Relaxed structures from a DFT study of interstitial B in MoS2 (R3m)

They can include metastable forms and reference structures, such as a clean host or a free molecule. Learned potentials proposed many of the starting structures, and made any amorphous part.

A periodic cell (BMo16S32, charge +3), relaxed in r2SCAN+rVV10:
49
Lattice="6.3508 -3.6667 -6.1949 0 7.3333 -6.1949 6.3508 3.6667 6.1949" pbc="T T T"
S 3.193 3.654 -7.753
S 6.331 3.654 -7.752
S 4.763 0.94 -7.746
S 7.941 0.916 -7.722
S 4.762 6.417 -7.724
Mo 3.179 1.836 -6.172
Mo 6.345 1.836 -6.171
Mo 4.762 4.574 -6.176
Mo 7.928 4.579 -6.217
Mo 3.209 7.328 -6.15
Mo 7.954 -0.885 -6.15
Mo 9.503 1.804 -6.147
Mo 6.314 7.327 -6.15
S 11.112 6.42 -4.823
S 6.335 -1.871 -4.682
S 9.549 3.704 -4.683
S 1.541 6.42 -4.683
S 7.983 6.421 -4.683
S 4.761 0.898 -4.629
S 7.901 0.935 -4.59
S 3.16 3.675 -4.629
S 6.363 3.675 -4.628
S 4.761 6.371 -4.595
S 1.678 -0.918 -1.584
S 7.845 -0.919 -1.583
S 0.044 1.916 -1.581
S 9.481 1.916 -1.582
S 3.125 7.255 -1.58
S 6.398 7.255 -1.581
S 3.194 1.843 -1.5
S 6.33 1.842 -1.5
S 4.761 4.562 -1.495
S 7.934 4.582 -1.528
Mo 9.489 0.021 -0.122
Mo 4.762 8.211 -0.122
Mo 4.763 2.75 0.03
Mo 7.922 2.782 0.044
Mo 11.113 2.757 -0.022
Mo 6.371 5.47 0.046
Mo 7.946 8.246 -0.023
S 9.541 1.796 1.512
S 6.326 7.371 1.511
S 7.974 4.602 1.604
S 3.178 1.831 1.7
S 6.349 1.829 1.704
S 4.764 4.584 1.703
B 4.766 2.746 2.452
S 4.762 2.75 4.454
Mo 6.386 3.688 6.074

A periodic cell (BMo16S32, charge +1), relaxed in r2SCAN+rVV10:
49
Lattice="6.3508 -3.6667 -6.1949 0 7.3333 -6.1949 6.3508 3.6667 6.1949" pbc="T T T"
B 7.935 4.583 -8.258
S 6.351 3.662 -7.846
S 4.778 0.92 -7.736
S 3.186 3.671 -7.744
Mo 4.767 -0.921 -6.197
Mo 7.94 -0.926 -6.181
Mo 3.187 1.839 -6.191
Mo 6.386 1.822 -6.181
Mo 9.493 1.822 -6.181
Mo 1.59 4.584 -6.199
Mo 4.772 4.613 -6.187
Mo 11.107 4.614 -6.188
Mo 0.011 7.334 -6.188
Mo 3.168 7.334 -6.188
Mo 6.333 7.31 -6.188
Mo 9.546 7.31 -6.189
Mo 7.941 4.582 -6.086
S 6.346 -1.835 -4.628
S 4.775 0.914 -4.636
S 7.94 0.907 -4.62
S 3.182 3.676 -4.639
S 6.335 3.657 -4.602
S 9.546 3.657 -4.603
S 1.59 6.407 -4.636
S 4.762 6.419 -4.629
S 7.941 6.437 -4.607
S 11.118 6.42 -4.63
S 7.939 -0.921 -1.663
S 4.74 -0.904 -1.56
S 1.589 4.553 -1.559
S 3.176 7.329 -1.649
S 0.01 1.83 -1.549
S 3.169 1.829 -1.549
S 6.35 1.823 -1.546
S 9.529 1.823 -1.546
S 4.751 4.587 -1.541
S 7.94 4.584 -1.544
S 6.344 7.338 -1.548
Mo 4.762 2.745 -0.001
Mo 7.939 2.743 0.003
Mo 6.342 5.505 0.004
S 3.183 1.83 1.568
S 6.349 1.824 1.556
S 9.53 1.824 1.555
S 4.753 4.581 1.558
S 7.94 4.588 1.554
S 6.347 7.344 1.555
S 7.941 2.749 4.637
S 4.789 2.763 4.634

A periodic cell (BMo16S32, charge -1), relaxed in r2SCAN+rVV10:
49
Lattice="6.3508 -3.6667 -6.1949 0 7.3333 -6.1949 6.3508 3.6667 6.1949" pbc="T T T"
S 6.342 2.806 -8.657
S 3.263 3.656 -7.735
S 9.442 3.657 -7.737
S 4.807 6.348 -7.742
S 7.897 6.349 -7.742
B 6.35 3.914 -7.333
Mo 6.351 1.816 -6.266
Mo 4.737 4.609 -6.079
Mo 7.965 4.608 -6.082
S 6.352 -1.884 -4.675
S 4.775 0.891 -4.679
S 7.929 0.893 -4.68
S 1.63 6.408 -4.746
S 11.076 6.406 -4.749
S 3.125 3.618 -4.619
S 6.352 3.618 -4.604
S 9.579 3.619 -4.621
S 4.758 6.481 -4.605
S 7.947 6.48 -4.607
S 3.195 1.82 -1.601
S 6.352 1.811 -1.574
S 9.509 1.82 -1.601
S 1.641 4.51 -1.562
S 11.062 4.511 -1.561
S 4.766 4.58 -1.586
S 7.939 4.58 -1.586
S 6.354 7.313 -1.598
Mo 3.206 -0.004 -0.054
Mo 9.499 -0.005 -0.055
Mo 6.352 0.002 0.005
Mo 1.61 2.708 -0.02
Mo 4.767 2.745 -0.033
Mo 7.938 2.744 -0.033
Mo 11.093 2.707 -0.019
Mo 3.185 5.476 -0.017
Mo 6.352 5.488 -0.033
Mo 9.518 5.475 -0.015
Mo 4.754 8.22 -0.046
Mo 7.951 8.221 -0.044
S 3.194 1.813 1.526
S 6.352 1.848 1.535
S 9.509 1.811 1.526
S 4.774 4.567 1.532
S 7.929 4.566 1.534
S 6.352 7.328 1.512
S 4.74 2.72 4.582
S 7.965 2.72 4.583
S 6.351 5.484 4.606
Mo 6.353 3.637 6.128

A periodic cell (BMo16S32, atomic moments summing to 0.8 μB), relaxed in r2SCAN+rVV10:
49
Lattice="6.3508 -3.6667 -6.1949 0 7.3333 -6.1949 6.3508 3.6667 6.1949" pbc="T T T"
S 6.35 2.784 -8.682
S 3.228 3.662 -7.739
S 9.476 3.662 -7.739
S 4.802 6.37 -7.75
S 7.902 6.37 -7.75
B 6.353 3.91 -7.404
Mo 6.351 1.818 -6.291
Mo 6.352 7.326 -6.185
Mo 4.749 4.607 -6.117
Mo 7.954 4.608 -6.117
S 6.352 -1.872 -4.667
S 4.784 0.901 -4.694
S 7.919 0.902 -4.694
S 1.632 6.408 -4.724
S 11.072 6.408 -4.724
S 3.146 3.628 -4.627
S 6.352 3.618 -4.633
S 9.557 3.628 -4.627
S 4.759 6.453 -4.61
S 7.945 6.454 -4.61
S 3.195 1.817 -1.589
S 6.352 1.809 -1.564
S 9.508 1.817 -1.589
S 1.662 4.506 -1.573
S 11.041 4.506 -1.573
S 4.773 4.575 -1.579
S 7.93 4.574 -1.578
S 6.352 7.316 -1.584
Mo 3.204 -0.006 -0.043
Mo 9.499 -0.006 -0.043
Mo 1.595 2.708 -0.024
Mo 4.768 2.744 -0.021
Mo 7.936 2.743 -0.021
Mo 11.109 2.708 -0.024
Mo 3.189 5.48 -0.018
Mo 6.352 5.488 -0.021
Mo 9.514 5.48 -0.018
Mo 4.759 8.224 -0.027
Mo 7.945 8.224 -0.027
S 3.185 1.817 1.531
S 6.352 1.841 1.544
S 9.519 1.817 1.531
S 4.769 4.569 1.542
S 7.934 4.568 1.542
S 6.352 7.321 1.532
S 4.746 2.723 4.602
S 7.957 2.723 4.602
S 6.352 5.471 4.603
Mo 6.352 3.642 6.148

A periodic cell (BMo16S32, charge +2, atomic moments summing to 0.8 μB), relaxed in r2SCAN+rVV10:
49
Lattice="6.3508 -3.6667 -6.1949 0 7.3333 -6.1949 6.3508 3.6667 6.1949" pbc="T T T"
S 6.347 3.662 -7.753
S 4.761 6.408 -7.752
S 7.934 0.921 -7.747
Mo 4.762 -0.911 -6.193
Mo 7.947 -0.884 -6.18
Mo 3.181 1.835 -6.189
Mo 6.343 1.835 -6.188
Mo 9.501 1.808 -6.179
Mo 1.594 4.578 -6.193
Mo 4.762 4.575 -6.191
Mo 7.93 4.578 -6.193
Mo 3.211 7.324 -6.182
Mo 6.313 7.324 -6.183
S 11.113 6.419 -4.67
S 6.351 -1.832 -4.644
S 4.762 0.915 -4.631
S 7.906 0.932 -4.616
S 3.177 3.665 -4.632
S 6.347 3.666 -4.632
S 9.523 3.668 -4.645
S 1.588 6.417 -4.648
S 4.763 6.381 -4.616
S 7.936 6.417 -4.649
S 1.618 -0.918 -1.552
S 7.906 -0.919 -1.553
S 3.163 1.827 -1.562
S 6.361 1.827 -1.563
S 0.014 1.861 -1.552
S 9.511 1.862 -1.553
S 4.762 4.597 -1.559
S 7.941 4.588 -1.554
S 11.113 4.586 -1.556
S 3.158 7.307 -1.55
S 6.366 7.307 -1.55
S 9.528 7.329 -1.558
Mo 4.762 2.748 -0.074
Mo 0.017 0.011 -0.014
Mo 9.508 0.011 -0.016
Mo 7.928 2.783 0.013
Mo 6.374 5.475 0.016
Mo 4.762 8.231 -0.015
S 9.523 1.834 1.549
S 6.351 7.335 1.549
S 3.186 1.837 1.645
S 6.341 1.835 1.642
S 4.763 4.573 1.649
S 7.969 4.598 1.579
B 4.76 2.751 2.195
S 4.762 2.752 4.634

A periodic cell (BMo16S32, charge +2, atomic moments summing to 0.7 μB), relaxed in r2SCAN+rVV10:
49
Lattice="6.3508 -3.6667 -6.1949 0 7.3333 -6.1949 6.3508 3.6667 6.1949" pbc="T T T"
B 7.937 4.583 -8.248
S 6.359 3.665 -7.816
S 4.771 0.914 -7.741
S 3.181 3.672 -7.744
Mo 4.767 -0.92 -6.195
Mo 3.187 1.839 -6.192
Mo 6.381 1.82 -6.193
Mo 9.499 1.82 -6.193
Mo 1.589 4.584 -6.198
Mo 4.769 4.612 -6.196
Mo 11.11 4.612 -6.196
Mo 6.332 7.313 -6.197
Mo 9.548 7.312 -6.197
Mo 7.94 4.582 -6.066
S 6.348 -1.836 -4.634
S 4.775 0.915 -4.639
S 7.94 0.904 -4.623
S 3.182 3.676 -4.641
S 6.325 3.651 -4.606
S 9.554 3.651 -4.606
S 1.589 6.412 -4.639
S 4.76 6.42 -4.627
S 7.94 6.446 -4.607
S 11.12 6.421 -4.627
S 4.738 -0.902 -1.561
S 7.939 -0.926 -1.627
S 0.006 1.831 -1.554
S 3.173 1.831 -1.554
S 1.589 4.548 -1.558
S 3.169 7.332 -1.619
S 6.347 1.83 -1.547
S 9.532 1.83 -1.547
S 4.758 4.581 -1.546
S 7.94 4.586 -1.547
S 6.348 7.339 -1.549
Mo 0.007 0.001 0.003
Mo 3.171 0.001 0.003
Mo 1.589 2.739 0.007
Mo 4.762 2.747 0
Mo 7.94 2.742 0.004
Mo 6.342 5.506 0.004
S 3.181 1.831 1.562
S 6.349 1.823 1.554
S 9.531 1.823 1.554
S 4.753 4.582 1.556
S 7.94 4.587 1.553
S 6.347 7.343 1.554
S 4.791 2.764 4.634
S 7.94 2.751 4.639

A periodic cell (BMo16S32, charge +1), relaxed in r2SCAN+rVV10:
49
Lattice="6.3508 -3.6667 -6.1949 0 7.3333 -6.1949 6.3508 3.6667 6.1949" pbc="T T T"
Mo 6.359 3.674 -12.355
S 7.93 0.921 -7.757
S 6.353 3.665 -7.753
S 6.352 -1.832 -7.732
S 9.527 3.663 -7.734
S 1.59 6.418 -7.733
S 7.935 6.418 -7.734
S 11.112 6.421 -7.684
Mo 4.763 -0.913 -6.181
Mo 7.943 -0.884 -6.196
Mo 3.183 1.833 -6.197
Mo 6.341 1.833 -6.197
Mo 9.501 1.808 -6.198
Mo 1.592 4.579 -6.185
Mo 4.763 4.577 -6.198
Mo 7.933 4.578 -6.186
Mo 11.113 4.573 -6.162
Mo 3.213 7.324 -6.201
Mo 6.311 7.324 -6.202
Mo 9.516 7.341 -6.161
S 6.361 -1.817 -4.626
S 4.761 0.922 -4.632
S 7.909 0.93 -4.628
S 9.514 3.648 -4.632
S 3.184 3.662 -4.637
S 6.341 3.662 -4.637
S 1.613 6.418 -4.636
S 4.762 6.39 -4.624
S 7.912 6.417 -4.637
S 11.113 6.416 -4.604
S 4.762 -0.927 -1.57
S 3.149 1.824 -1.59
S 6.377 1.823 -1.593
S 4.762 4.61 -1.591
S 7.944 4.59 -1.564
S 11.113 4.573 -1.558
S 9.523 7.333 -1.558
S 9.524 1.836 -1.538
S 6.348 7.331 -1.539
Mo 4.764 2.745 -0.126
Mo 7.932 2.786 -0.003
Mo 6.373 5.476 -0.003
S 9.514 1.85 1.567
S 7.965 4.598 1.568
S 6.36 7.315 1.563
S 3.173 1.83 1.663
S 6.349 1.831 1.654
S 4.762 4.585 1.664
B 4.76 2.749 2.024

A periodic cell (BMo16S32, charge +1), relaxed in r2SCAN+rVV10:
49
Lattice="6.3508 -3.6667 -6.1949 0 7.3333 -6.1949 6.3508 3.6667 6.1949" pbc="T T T"
B 6.108 3.519 -10.801
S 6.365 3.674 -7.787
Mo 6.365 1.825 -6.261
Mo 4.765 4.593 -6.259
Mo 7.958 4.587 -6.25
S 6.333 -1.91 -4.747
S 4.774 0.904 -4.718
S 7.958 0.886 -4.734
S 9.531 3.645 -4.7
S 3.171 3.677 -4.718
S 6.355 3.667 -4.703
S 1.515 6.433 -4.749
S 4.748 6.442 -4.733
S 7.938 6.424 -4.702
S 10.908 6.292 -4.357
S 3.216 1.856 -1.678
S 4.806 -0.911 -1.639
S 7.969 -0.912 -1.612
S 6.379 1.835 -1.634
S 9.521 1.82 -1.629
S 1.613 4.613 -1.64
S 4.782 4.598 -1.636
S 7.956 4.589 -1.628
S 11.118 4.592 -1.621
S 6.335 7.33 -1.629
S 9.537 7.328 -1.621
S 3.197 7.351 -1.615
Mo 3.192 0.026 -0.13
Mo 6.369 0.005 -0.071
Mo 1.622 2.741 -0.129
Mo 11.096 2.746 -0.097
Mo 4.786 2.756 -0.091
Mo 7.95 2.755 -0.073
Mo 3.197 5.503 -0.071
Mo 6.367 5.499 -0.074
Mo 9.54 5.503 -0.069
Mo 7.929 8.229 -0.1
Mo 9.548 0 -0.045
Mo 4.773 8.261 -0.046
S 3.193 1.838 1.439
S 6.359 1.84 1.479
S 9.53 1.839 1.48
S 4.782 4.578 1.479
S 7.953 4.588 1.488
S 6.359 7.328 1.477
S 8.067 2.665 4.426
S 6.342 5.648 4.426
S 4.765 2.75 4.554
Mo 6.508 3.749 5.768

A periodic cell (BMo32S64, charge +3), relaxed in r2SCAN+rVV10:
97
Lattice="-12.7017 0 0 -6.3508 -11 0 -6.3508 -3.6667 12.3898" pbc="T T T"
S -1.588 -0.916 1.392
S -15.884 -9.17 1.539
S -12.694 -9.17 1.539
S -9.521 -9.198 1.487
S -6.357 -9.2 1.488
S -14.289 -6.408 1.54
S -11.118 -6.418 1.536
S -7.938 -6.431 1.529
S -4.759 -6.418 1.535
S -9.539 -3.658 1.53
S -6.338 -3.658 1.53
S -12.727 -3.644 1.488
S -3.149 -3.643 1.488
S -11.146 -0.905 1.489
S -7.939 -0.911 1.535
S -4.731 -0.904 1.488
S -19.054 -11.003 4.651
S -15.882 -11.028 4.67
S -12.695 -11.029 4.671
S -9.523 -11.003 4.652
S -14.288 -8.25 4.659
S -17.49 -8.243 4.671
S -11.085 -8.243 4.67
S -7.937 -8.241 4.67
S -15.898 -5.482 4.671
S -12.68 -5.481 4.67
S -9.52 -5.498 4.699
S -6.356 -5.499 4.7
S -11.104 -2.756 4.669
S -7.938 -2.758 4.699
S -4.773 -2.758 4.669
S -14.289 -2.749 4.652
Mo -22.225 -12.833 6.217
Mo -19.057 -12.831 6.216
Mo -20.64 -10.09 6.216
Mo -17.471 -10.088 6.213
Mo -14.289 -10.096 6.21
Mo -11.107 -10.088 6.213
Mo -15.887 -7.328 6.211
Mo -12.689 -7.327 6.211
Mo -14.289 -4.577 6.213
Mo -7.939 -4.584 6.216
Mo -9.495 -7.342 6.254
Mo -6.381 -7.342 6.255
Mo -11.104 -4.554 6.253
Mo -4.773 -4.555 6.254
Mo -9.547 -1.856 6.254
Mo -6.331 -1.857 6.254
S -19.055 -11.003 7.769
S -15.884 -10.991 7.769
S -12.694 -10.993 7.769
S -9.524 -11.003 7.768
S -17.459 -8.263 7.769
S -11.117 -8.261 7.769
S -7.938 -8.296 7.799
S -14.288 -8.25 7.756
S -15.866 -5.498 7.769
S -12.711 -5.498 7.769
S -14.289 -2.748 7.768
S -11.151 -2.728 7.798
S -4.727 -2.73 7.799
S -9.519 -5.497 7.896
S -6.36 -5.498 7.899
S -7.941 -2.759 7.897
B -7.938 -4.587 8.653
S -7.938 -4.583 10.65
S -22.215 -12.825 10.817
S -19.065 -12.826 10.817
S -15.894 -12.784 10.774
S -12.684 -12.785 10.774
S -20.64 -10.097 10.817
S -17.461 -10.081 10.817
S -14.288 -10.068 10.814
S -11.116 -10.081 10.818
S -19.018 -7.372 10.774
S -9.559 -7.372 10.775
S -15.864 -7.339 10.814
S -12.713 -7.339 10.814
S -17.415 -4.592 10.774
S -14.289 -4.586 10.817
S -11.164 -4.592 10.775
Mo -14.289 -11.918 12.341
Mo -17.467 -6.414 12.342
Mo -11.112 -6.414 12.342
Mo -7.939 -6.438 12.264
Mo -9.547 -3.654 12.265
Mo -6.331 -3.654 12.265
Mo -20.641 -11.915 12.378
Mo -17.47 -11.912 12.359
Mo -11.11 -11.913 12.36
Mo -19.052 -9.171 12.359
Mo -15.878 -9.166 12.373
Mo -12.701 -9.166 12.373
Mo -9.526 -9.171 12.36
Mo -14.29 -6.415 12.373
Mo -15.873 -3.663 12.36
Mo -12.707 -3.663 12.36

A periodic cell (BMo32S64, charge +1), relaxed in r2SCAN+rVV10:
97
Lattice="-12.7017 0 0 -6.3508 -11 0 -6.3508 -3.6667 12.3898" pbc="T T T"
Mo -19.046 -10.996 0.012
Mo -15.883 -10.995 0.012
Mo -17.464 -8.257 0.012
Mo -14.293 -8.251 0.009
Mo -11.114 -8.261 0.006
Mo -7.934 -8.252 0.009
Mo -12.712 -5.494 0.006
Mo -9.517 -5.494 0.006
Mo -6.317 -5.508 0.015
Mo -3.209 -5.51 0.015
Mo -11.114 -2.744 0.009
Mo -7.93 -2.716 0.015
Mo -1.596 -2.716 0.016
Mo -6.375 -0.022 0.015
Mo -3.152 -0.022 0.016
Mo -4.762 -2.749 0.134
S -15.876 -9.165 1.57
S -12.707 -9.175 1.562
S -9.521 -9.175 1.562
S -6.352 -9.165 1.571
S -14.301 -6.415 1.562
S -11.115 -6.416 1.555
S -7.927 -6.414 1.561
S -4.764 -6.424 1.574
S -12.708 -3.657 1.562
S -9.52 -3.657 1.561
S -6.371 -3.678 1.599
S -3.155 -3.678 1.599
S -11.114 -0.917 1.571
S -7.946 -0.911 1.574
S -4.764 -0.892 1.6
S -1.58 -0.911 1.575
S -19.051 -10.999 4.64
S -15.879 -10.999 4.64
S -12.707 -11.002 4.632
S -9.522 -11.003 4.631
S -17.465 -8.254 4.641
S -14.294 -8.253 4.635
S -11.114 -8.252 4.625
S -7.935 -8.253 4.635
S -15.882 -5.504 4.632
S -12.703 -5.501 4.624
S -9.526 -5.501 4.623
S -6.347 -5.505 4.632
S -4.763 -2.751 4.635
S -14.289 -2.745 4.632
S -11.114 -2.746 4.634
S -7.939 -2.745 4.631
Mo -17.464 -10.085 6.197
Mo -14.289 -10.085 6.191
Mo -11.113 -10.088 6.178
Mo -7.938 -10.085 6.191
Mo -15.877 -7.334 6.191
Mo -12.702 -7.334 6.181
Mo -9.526 -7.334 6.181
Mo -6.35 -7.335 6.191
Mo -14.292 -4.582 6.178
Mo -11.113 -4.584 6.18
Mo -7.935 -4.583 6.177
Mo -4.763 -4.584 6.188
Mo -12.702 -1.834 6.191
Mo -9.525 -1.833 6.191
Mo -6.35 -1.835 6.188
Mo -3.176 -1.835 6.188
S -19.054 -11.002 7.749
S -15.875 -11.002 7.75
S -12.697 -11 7.74
S -9.53 -11.001 7.741
S -11.114 -8.257 7.728
S -17.465 -8.249 7.75
S -14.286 -8.249 7.742
S -7.941 -8.249 7.742
S -15.874 -5.497 7.74
S -12.707 -5.497 7.727
S -9.52 -5.497 7.727
S -6.353 -5.497 7.741
S -14.291 -2.755 7.741
S -11.114 -2.754 7.741
S -7.937 -2.755 7.74
S -4.763 -2.751 7.744
B -11.113 -6.415 10.368
S -12.697 -7.329 10.73
S -9.529 -7.33 10.731
S -11.114 -4.586 10.73
S -22.231 -12.834 10.843
S -19.057 -12.843 10.85
S -12.699 -12.834 10.844
S -20.652 -10.08 10.85
S -17.465 -10.083 10.846
S -11.114 -10.11 10.834
S -17.465 -4.579 10.844
S -14.313 -4.568 10.836
S -7.916 -4.569 10.835
S -15.874 -12.844 10.851
S -14.278 -10.079 10.851
S -19.062 -7.324 10.851
S -15.869 -7.323 10.851

A periodic cell (BMo32S64, charge -1), relaxed in r2SCAN+rVV10:
97
Lattice="-12.7017 0 0 -6.3508 -11 0 -6.3508 -3.6667 12.3898" pbc="T T T"
S -11.071 -0.914 1.428
S -1.63 -0.915 1.427
S -15.874 -9.183 1.503
S -12.701 -9.172 1.516
S -9.529 -9.185 1.502
S -6.351 -9.197 1.504
S -14.286 -6.419 1.524
S -11.118 -6.418 1.524
S -7.941 -6.433 1.531
S -4.76 -6.433 1.531
S -9.532 -3.661 1.514
S -6.35 -3.664 1.528
S -3.17 -3.662 1.513
S -12.702 -3.647 1.501
S -7.943 -0.911 1.504
S -4.758 -0.911 1.503
S -19.055 -11.781 3.78
S -15.942 -10.988 4.731
S -12.701 -11.002 4.683
S -9.461 -10.988 4.734
S -17.483 -8.296 4.743
S -14.302 -8.266 4.702
S -11.101 -8.268 4.702
S -7.92 -8.298 4.743
S -15.888 -5.527 4.688
S -12.704 -5.52 4.693
S -9.517 -5.527 4.687
S -6.351 -5.523 4.692
S -14.342 -2.815 4.701
S -11.062 -2.815 4.696
S -7.938 -2.754 4.672
S -4.763 -2.755 4.676
B -19.052 -10.718 5.115
Mo -22.239 -12.844 6.244
Mo -19.053 -12.824 6.175
Mo -15.867 -12.845 6.24
Mo -12.702 -7.35 6.245
Mo -17.468 -4.589 6.237
Mo -7.937 -4.587 6.235
Mo -6.352 -1.843 6.228
Mo -14.293 -10.103 6.252
Mo -11.111 -10.103 6.253
Mo -19.054 -7.323 6.283
Mo -15.884 -7.338 6.266
Mo -9.52 -7.337 6.264
Mo -14.304 -4.612 6.255
Mo -11.101 -4.61 6.25
Mo -20.668 -10.05 6.384
Mo -17.438 -10.047 6.383
S -15.831 -11.047 7.845
S -12.702 -11.02 7.792
S -9.574 -11.046 7.848
S -14.284 -8.268 7.801
S -11.119 -8.267 7.8
S -15.884 -5.5 7.804
S -12.7 -5.518 7.803
S -9.519 -5.498 7.803
S -6.353 -5.476 7.801
S -11.126 -2.751 7.767
S -7.93 -2.759 7.788
S -4.774 -2.76 7.789
S -14.276 -2.749 7.77
S -19.052 -11.039 7.853
S -17.464 -8.187 7.87
S -7.943 -8.187 7.87
S -17.453 -4.59 10.749
S -7.95 -4.591 10.748
S -22.221 -12.815 10.781
S -19.052 -12.831 10.799
S -15.882 -12.815 10.78
S -12.701 -12.824 10.785
S -20.641 -10.08 10.805
S -17.462 -10.079 10.806
S -14.284 -10.083 10.812
S -11.119 -10.083 10.811
S -15.859 -7.351 10.793
S -9.543 -7.352 10.792
S -19.051 -7.346 10.782
S -12.702 -7.35 10.809
S -14.269 -4.598 10.776
S -11.133 -4.598 10.775
Mo -20.638 -11.915 12.35
Mo -14.29 -11.924 12.349
Mo -11.113 -11.923 12.349
Mo -17.456 -6.421 12.317
Mo -7.948 -6.422 12.316
Mo -15.859 -3.665 12.301
Mo -12.701 -3.669 12.342
Mo -9.544 -3.666 12.3
Mo -6.351 -3.676 12.303
Mo -17.467 -11.916 12.35
Mo -19.053 -9.165 12.354
Mo -15.875 -9.172 12.362
Mo -12.702 -9.173 12.372
Mo -9.529 -9.173 12.361
Mo -14.287 -6.42 12.351
Mo -11.117 -6.421 12.35

A periodic cell (BMo32S64, atomic moments summing to 0.8 μB), relaxed in r2SCAN+rVV10:
97
Lattice="-12.7017 0 0 -6.3508 -11 0 -6.3508 -3.6667 12.3898" pbc="T T T"
S -11.068 -0.911 1.43
S -1.634 -0.912 1.43
S -15.873 -9.18 1.497
S -12.701 -9.172 1.51
S -9.531 -9.181 1.496
S -6.351 -9.188 1.498
S -14.287 -6.419 1.518
S -11.116 -6.419 1.518
S -7.94 -6.431 1.52
S -4.762 -6.431 1.52
S -12.702 -3.652 1.501
S -9.527 -3.665 1.507
S -6.351 -3.666 1.517
S -3.175 -3.665 1.507
S -7.941 -0.912 1.497
S -4.762 -0.912 1.496
S -19.053 -11.822 3.764
S -15.917 -10.982 4.706
S -12.701 -10.997 4.671
S -9.485 -10.982 4.709
S -17.481 -8.276 4.711
S -14.299 -8.258 4.686
S -11.105 -8.26 4.686
S -7.923 -8.276 4.711
S -15.886 -5.521 4.678
S -12.704 -5.518 4.671
S -9.517 -5.522 4.676
S -6.35 -5.513 4.68
S -14.358 -2.814 4.679
S -11.043 -2.817 4.675
S -7.931 -2.75 4.665
S -4.768 -2.749 4.666
B -19.054 -10.717 5.03
Mo -12.701 -1.824 6.147
Mo -15.864 -12.836 6.225
Mo -12.702 -12.834 6.221
Mo -9.539 -12.835 6.228
Mo -14.29 -10.092 6.237
Mo -11.115 -10.092 6.238
Mo -15.884 -7.335 6.246
Mo -12.703 -7.343 6.229
Mo -9.522 -7.334 6.245
Mo -17.467 -4.582 6.226
Mo -14.295 -4.608 6.235
Mo -11.108 -4.608 6.232
Mo -7.937 -4.582 6.226
Mo -20.656 -10.044 6.33
Mo -17.449 -10.043 6.328
Mo -19.053 -7.326 6.262
S -14.271 -2.74 7.748
S -11.13 -2.742 7.746
S -19.052 -11.03 7.811
S -15.848 -11.025 7.816
S -12.702 -11.009 7.782
S -9.557 -11.024 7.819
S -14.282 -8.259 7.786
S -11.123 -8.258 7.786
S -17.463 -8.206 7.841
S -7.943 -8.204 7.841
S -15.88 -5.497 7.789
S -12.701 -5.509 7.787
S -9.523 -5.496 7.789
S -6.351 -5.478 7.789
S -7.933 -2.752 7.78
S -4.769 -2.752 7.781
S -22.22 -12.816 10.775
S -19.052 -12.83 10.793
S -15.884 -12.816 10.774
S -12.701 -12.827 10.779
S -20.638 -10.08 10.799
S -17.465 -10.08 10.799
S -14.286 -10.084 10.801
S -11.116 -10.084 10.801
S -19.051 -7.344 10.781
S -15.864 -7.348 10.788
S -12.701 -7.347 10.799
S -9.538 -7.349 10.788
S -17.455 -4.59 10.754
S -14.271 -4.595 10.77
S -11.132 -4.596 10.769
S -7.948 -4.59 10.754
Mo -20.638 -11.915 12.345
Mo -17.467 -11.915 12.345
Mo -14.291 -11.923 12.341
Mo -11.113 -11.923 12.341
Mo -17.458 -6.424 12.32
Mo -14.286 -6.42 12.343
Mo -11.117 -6.42 12.342
Mo -7.946 -6.424 12.32
Mo -15.856 -3.661 12.3
Mo -12.702 -3.67 12.335
Mo -9.548 -3.662 12.299
Mo -6.351 -3.672 12.306
Mo -19.053 -9.165 12.35
Mo -15.875 -9.172 12.353
Mo -12.702 -9.173 12.358
Mo -9.529 -9.172 12.353
